Relaxed structures: MnRuNiAl

One point defect at a time was put into MnRuNiAl: Ni-on-Mn antisite; Ni vacancy; Al-on-Ru antisite. The perfect cell has 32 atoms. Its lattice was held, and the atoms relaxed.

MnRuNiAl (F-43m), spin-polarized, relaxed in r2SCAN+rVV10:
{"group": "F-43m", "cell": {"a": 5.859}, "sites": [["Al", "4b", 0, 0, 0.5], ["Mn", "4a", 0, 0, 0], ["Ni", "4d", 0.25, 0.25, 0.75], ["Ru", "4c", 0.25, 0.25, 0.25]]}

A neutral Ni-on-Mn antisite in MnRuNiAl (F-43m), 32-atom cell, spin-polarized, relaxed in r2SCAN:
{"group": "F-43m", "cell": {"a": 11.751}, "sites": [["Al", "4c", 0.25, 0.25, 0.25], ["Al", "4d", 0.25, 0.25, 0.75], ["Al", "24f", 0, 0, 0.25], ["Mn", "4b", 0, 0, 0.5], ["Mn", "24g", 0.0008, 0.25, 0.75], ["Ni", "4a", 0, 0, 0], ["Ni", "16e", 0.1244, 0.1244, 0.1244], ["Ni", "16e", 0.125, 0.125, 0.625], ["Ru", "16e", 0.1228, 0.1228, 0.8772], ["Ru", "16e", 0.1249, 0.1249, 0.3751]]}

A neutral Ni-on-Mn antisite in MnRuNiAl (F-43m), 32-atom cell, spin-polarized, relaxed in PBEsol:
{"group": "F-43m", "cell": {"a": 11.668}, "sites": [["Al", "4c", 0.25, 0.25, 0.25], ["Al", "4d", 0.25, 0.25, 0.75], ["Al", "24f", 0, 0, 0.2492], ["Mn", "4b", 0, 0, 0.5], ["Mn", "24g", 0.0009, 0.25, 0.75], ["Ni", "4a", 0, 0, 0], ["Ni", "16e", 0.1249, 0.1249, 0.6249], ["Ni", "16e", 0.1256, 0.1256, 0.1256], ["Ru", "16e", 0.1237, 0.1237, 0.8763], ["Ru", "16e", 0.1247, 0.1247, 0.3753]]}

A neutral Ni-on-Mn antisite in MnRuNiAl (F-43m), 32-atom cell, spin-polarized, relaxed in r2SCAN+rVV10:
{"group": "F-43m", "cell": {"a": 11.718}, "sites": [["Al", "4c", 0.25, 0.25, 0.25], ["Al", "4d", 0.25, 0.25, 0.75], ["Al", "24f", 0, 0, 0.25], ["Mn", "4b", 0, 0, 0.5], ["Mn", "24g", 0.0008, 0.25, 0.75], ["Ni", "4a", 0, 0, 0], ["Ni", "16e", 0.1244, 0.1244, 0.1244], ["Ni", "16e", 0.125, 0.125, 0.625], ["Ru", "16e", 0.1229, 0.1229, 0.8771], ["Ru", "16e", 0.1249, 0.1249, 0.3751]]}

A neutral Ni vacancy in MnRuNiAl (F-43m), 32-atom cell, spin-polarized, relaxed in r2SCAN:
{"group": "F-43m", "cell": {"a": 11.751}, "sites": [["Al", "16e", 0.1237, 0.1237, 0.3763], ["Al", "16e", 0.1264, 0.1264, 0.8736], ["Mn", "16e", 0.1242, 0.1242, 0.1242], ["Mn", "16e", 0.1278, 0.1278, 0.6278], ["Ni", "4c", 0.25, 0.25, 0.25], ["Ni", "24f", 0, 0, 0.25], ["Ru", "4a", 0, 0, 0], ["Ru", "4b", 0, 0, 0.5], ["Ru", "24g", 0.0026, 0.25, 0.25]]}

A neutral Ni vacancy in MnRuNiAl (F-43m), 32-atom cell, spin-polarized, relaxed in PBEsol:
{"group": "F-43m", "cell": {"a": 11.668}, "sites": [["Al", "16e", 0.1235, 0.1235, 0.3765], ["Al", "16e", 0.1296, 0.1296, 0.8704], ["Mn", "16e", 0.1242, 0.1242, 0.1242], ["Mn", "16e", 0.1305, 0.1305, 0.6305], ["Ni", "4c", 0.25, 0.25, 0.25], ["Ni", "24f", 0, 0, 0.2498], ["Ru", "4a", 0, 0, 0], ["Ru", "4b", 0, 0, 0.5], ["Ru", "24g", 0.0046, 0.25, 0.25]]}

A neutral Ni vacancy in MnRuNiAl (F-43m), 32-atom cell, spin-polarized, relaxed in r2SCAN+rVV10:
{"group": "F-43m", "cell": {"a": 11.718}, "sites": [["Al", "16e", 0.1237, 0.1237, 0.3763], ["Al", "16e", 0.1266, 0.1266, 0.8734], ["Mn", "16e", 0.1242, 0.1242, 0.1242], ["Mn", "16e", 0.1279, 0.1279, 0.6279], ["Ni", "4c", 0.25, 0.25, 0.25], ["Ni", "24f", 0, 0, 0.25], ["Ru", "4a", 0, 0, 0], ["Ru", "4b", 0, 0, 0.5], ["Ru", "24g", 0.0027, 0.25, 0.25]]}

A neutral Al-on-Ru antisite in MnRuNiAl (F-43m), 32-atom cell, spin-polarized, relaxed in r2SCAN:
{"group": "F-43m", "cell": {"a": 11.751}, "sites": [["Al", "4a", 0, 0, 0], ["Al", "16e", 0.125, 0.125, 0.375], ["Al", "16e", 0.1291, 0.1291, 0.8709], ["Mn", "16e", 0.1243, 0.1243, 0.6243], ["Mn", "16e", 0.1245, 0.1245, 0.1245], ["Ni", "4c", 0.25, 0.25, 0.25], ["Ni", "4d", 0.25, 0.25, 0.75], ["Ni", "24f", 0, 0, 0.2476], ["Ru", "4b", 0, 0, 0.5], ["Ru", "24g", 0.0006, 0.25, 0.75]]}

A neutral Al-on-Ru antisite in MnRuNiAl (F-43m), 32-atom cell, spin-polarized, relaxed in PBEsol:
{"group": "F-43m", "cell": {"a": 11.668}, "sites": [["Al", "4a", 0, 0, 0], ["Al", "16e", 0.1248, 0.1248, 0.3752], ["Al", "16e", 0.1287, 0.1287, 0.8713], ["Mn", "16e", 0.1243, 0.1243, 0.1243], ["Mn", "16e", 0.1243, 0.1243, 0.6243], ["Ni", "4c", 0.25, 0.25, 0.25], ["Ni", "4d", 0.25, 0.25, 0.75], ["Ni", "24f", 0, 0, 0.2478], ["Ru", "4b", 0, 0, 0.5], ["Ru", "24g", 0.0004, 0.25, 0.75]]}

A neutral Al-on-Ru antisite in MnRuNiAl (F-43m), 32-atom cell, spin-polarized, relaxed in r2SCAN+rVV10:
{"group": "F-43m", "cell": {"a": 11.718}, "sites": [["Al", "4a", 0, 0, 0], ["Al", "16e", 0.125, 0.125, 0.375], ["Al", "16e", 0.129, 0.129, 0.871], ["Mn", "16e", 0.1243, 0.1243, 0.6243], ["Mn", "16e", 0.1244, 0.1244, 0.1244], ["Ni", "4c", 0.25, 0.25, 0.25], ["Ni", "4d", 0.25, 0.25, 0.75], ["Ni", "24f", 0, 0, 0.2477], ["Ru", "4b", 0, 0, 0.5], ["Ru", "24g", 0.0006, 0.25, 0.75]]}
